Computed properties of Mn5Rh (Amm2)

Mn5Rh was derived from Mn5Co (Amm2) by replacing Co by Rh.

Method
Structure relaxed by r2SCAN in the program VASP. Also run on that structure: RPA@r2SCAN (VASP). Relaxed separately: PBEsol (VASP) and the machine-learned potential SevenNet-0.

Computing times, on virtual CPUs of a shared Intel Xeon server
Method | k-points | One run
r2SCAN (VASP) | 14×9×14 | not given
r2SCAN (GPAW) | 14×9×14 | 15 min on 8 CPUs
PBEsol (VASP) | 14×9×14 | not given
v2-sregTM (VASP) | 14×9×14 | not given
RPA@r2SCAN (VASP) | n/a | not given
SevenNet-0 | n/a | under 1 s on 1 CPU
One run is the wall time to compute the 6-atom cell from scratch, at fixed geometry with those k-points, plus any analysis of its bands, orbitals and charges, which differs between methods. The RPA's time for a cell covers about twenty starts of its program, on the primitive cell and several k-meshes, which count as one run.

The properties listed below are for a state with no moment on Mn. The formation energy's elemental references include antiferromagnetic fcc Mn. The RPA's numerical error is about 5 meV per atom in a crystal with a clear gap and 15 in one without, or at times three times that, so it doesn't resolve smaller differences. Its formation energies count from magnetic elements whose own energies can be 0.1 to 0.2 eV per atom off. The density of states is a broadened average over interpolated bands, and can be 20% or more from the value at the Fermi level itself. A review of the runs doubts the formation energy from r2SCAN (VASP), as a missing or small moment may come from starting with too little spin, or none.

Structure
data_Mn5Rh
_symmetry_space_group_name_H-M 'Amm2'
_symmetry_Int_Tables_number 38
_cell_length_a 4
_cell_length_b 2.531
_cell_length_c 13.053
_cell_angle_alpha 90
_cell_angle_beta 90
_cell_angle_gamma 90
loop_
_atom_site_label
_atom_site_fract_x
_atom_site_fract_y
_atom_site_fract_z
Mn1 0 0 0.0011
Mn2 0 0 0.6617
Mn3 0 0 0.3411
Mn4 0.5 0 0.8941
Mn5 0.5 0 0.5526
Rh1 0.5 0 0.2224

Stability
At 0 K, SevenNet-0 finds no imaginary vibration in a supercell of 48 atoms. In r2SCAN it is unstable against its elements.

Properties
Method | Formation energy (eV/atom) | Volume per atom (Å³) | Bulk modulus (GPa) | Density of states at E_F (states/eV per atom)
r2SCAN | 0.420 | 11.01 | n/a | 1.19
PBEsol | −0.048 | 10.88 | n/a | 1.22
RPA@r2SCAN | −0.027 | n/a | n/a | n/a
SevenNet-0 | −0.032 | 11.56 | 326 | n/a

It has no band gap in r2SCAN, and the states at the Fermi level are mainly Mn d.